Mn5Ga3 (Im-3m)

This crystal was derived from Mn5Si3 (Im-3m) by replacing Si by Ga.

How was it computed?
PBEsol: plane-wave DFT (our DFT code), gave the structure
HSE06: hybrid DFT (our DFT code), relaxed for itself
MACE-MPA-0: machine-learned potential, relaxed for itself
r2SCAN: meta-GGA DFT (VASP), relaxed for itself

Computing times, on virtual CPUs of a shared AMD EPYC server
Method | k-points | One run
PBEsol (our DFT code) | 10×10×10 | 43 s on 1 CPU
r2SCAN (VASP) | 10×10×10 | not given
HSE06 (our DFT code) | 8×8×8 | 92 s on 16 CPUs
MACE-MPA-0 | n/a | 1 s on 1 CPU
PBEsol+DMFT (w2dynamics) | 14×14×14 | not given
One run is the wall time to compute the 8-atom cell from scratch, at fixed geometry with those k-points, plus any analysis of its bands, orbitals and charges, which differs between methods. DMFT's k-points and times are for primitive cells, which can have fewer atoms, and one run covers its bands and all the iterations of its loop.

A machine-learned potential finds that this structure, once disturbed, distorts and gains at least 41 meV per atom. The formation energy's elemental references include antiferromagnetic fcc Mn. HSE06 tends to make a metal's bands too wide and its moments too large, so a GGA is often nearer to measurement. The density of states is a broadened average over interpolated bands, and can be 20% or more from the value at the Fermi level itself. Bulk Mn5Ga3 was computed with parallel spins. At its relaxed geometry under PBEsol, the lower of two antiparallel starts ends within 15 meV per magnetic atom, so the true order is left open.

What does the calculation predict?
Formation energy (eV/atom): PBEsol gives −0.044, MACE-MPA-0 gives −0.090
Spin moment per atom (μB): PBEsol gives 1.01, HSE06 gives 2.51, r2SCAN gives 2.17
Volume per atom (Å³): PBEsol gives 11.90, MACE-MPA-0 gives 13.11
Bulk modulus (GPa): PBEsol gives 194, MACE-MPA-0 gives 100
Density of states at E_F (states/eV per atom): PBEsol gives 0.86, HSE06 gives 0.44, r2SCAN gives 0.76
Shear modulus (GPa): PBEsol gives 63, MACE-MPA-0 gives 42

It has no band gap in PBEsol, and the states at the Fermi level are mainly Mn d. It has none in HSE06 either. LDA in the program VASP disagrees on the density of states at E_F, giving 1.14 states/eV per atom. Dynamical mean-field theory (PBEsol+DMFT in w2dynamics; U = 6 eV and J = 0.76 eV on Mn d) describes the paramagnet at 600 K. Such results depend on U and J. The paramagnet is a metal whose carriers scatter off the localised d electrons of Mn, so no mass enhancement is given. It has unscreened d moments of up to 2.6 μB.

What is known of its stability?
At 0 K, PBEsol finds no imaginary vibration at the zone centre.

Where are the atoms?
Cubic, Im-3m (No. 229), with a = 5.752 Å
Ga 6b (0, 0, 1/2)
Mn 2a (0, 0, 0), 8c (1/4, 1/4, 1/4)